Orthorhombic SnGe3Si from first principles

The starting structure is that of Ge (Fd-3m), with 1/5 of the Ge replaced by Si and 1/5 of the Ge replaced by Sn in one ordered arrangement.

We optimised the atoms and lattice with plane-wave r2SCAN, keeping the symmetry. For comparison we relaxed it with the hybrid HSE06 and PBEsol.

Computing times, on virtual CPUs of a shared AMD EPYC server
Method | k-points | One run
r2SCAN | 7×7×7 | 2.9 min on 1 CPU
PBEsol | 7×7×7 | 96 s on 1 CPU
r2SCAN+rVV10 | 7×7×7 | 1.7 min on 1 CPU
HSE06 | 7×7×7 | 86 s on 12 CPUs
One run is the wall time to compute the 10-atom cell from scratch, at fixed geometry with those k-points, plus any analysis of its bands, orbitals and charges, which differs between methods.

The hardness isn't simulated, but is estimated as 0.151 times the shear modulus, by Teter's empirical rule. In tests on known covalent crystals, that was typically within 20% of the measured hardness, and at times 50% off. It leaves out the hardening of real samples by alloying, dopants and other defects. The density of states is a broadened average over interpolated bands, and can be 20% or more from the value at the Fermi level itself.

The crystal is orthorhombic (Imm2). Its primitive cell in extended XYZ format, in Å:
10
Lattice="0 -4.0961 0 -4.1007 0 0 2.0504 -2.048 -14.5563" pbc="T T T"
Si -2.05 -4.096 -7.325
Si -2.05 -2.048 -8.61
Ge -2.05 -2.048 -14.545
Ge -2.05 -4.096 -1.38
Ge 0 -2.048 -4.589
Ge 0 -4.096 -5.984
Ge 0 -2.048 -9.939
Ge -2.05 -4.096 -13.153
Sn -2.05 -2.048 -2.986
Sn 0 -4.096 -11.55

At 0 K, r2SCAN finds no imaginary vibration at the zone centre. In r2SCAN it is unstable against its elements.

Property | r2SCAN | HSE06 | PBEsol
Band gap (eV) | 0.08 | 0.40 | 0.00
Formation energy (eV/atom) | 0.063 | 0.066 | 0.058
Volume per atom (Å³) | 24.45 | 24.48 | 24.35
Bulk modulus (GPa) | n/a | n/a | 64
Vickers hardness estimate (GPa) | n/a | n/a | 6.0
Density of states at E_F (states/eV per atom) | n/a | n/a | 0.04

The r2SCAN gap is so narrow that the bands may be crossed or inverted.